Relaxed structures: LiSrN

In LiSrN, every Li atom was replaced by K, Ag, In or Hg. Each began in the structure of LiSrN, and the atoms and the lattice relaxed within its symmetry.

LiSrN (P42/mmc), relaxed in PBEsol (GPAW):
{"group": "P4_2/mmc", "cell": {"a": 3.919, "c": 6.983}, "sites": [["Li", "2b", 0.5, 0.5, 0], ["N", "2c", 0, 0.5, 0], ["Sr", "2e", 0, 0, 0.25]]}

HgSrN (P42/mmc), unstable to distortion according to a learned potential, relaxed in PBEsol (GPAW):
{"group": "P4_2/mmc", "cell": {"a": 4.278, "c": 6.994}, "sites": [["Hg", "2b", 0.5, 0.5, 0], ["N", "2c", 0, 0.5, 0], ["Sr", "2e", 0, 0, 0.25]]}

InSrN (P42/mmc), held on the lattice of LiSrN, relaxed in PBE (VASP):
{"group": "P4_2/mmc", "cell": {"a": 3.931, "c": 7.1}, "sites": [["In", "2b", 0.5, 0.5, 0], ["N", "2c", 0, 0.5, 0], ["Sr", "2e", 0, 0, 0.25]]}
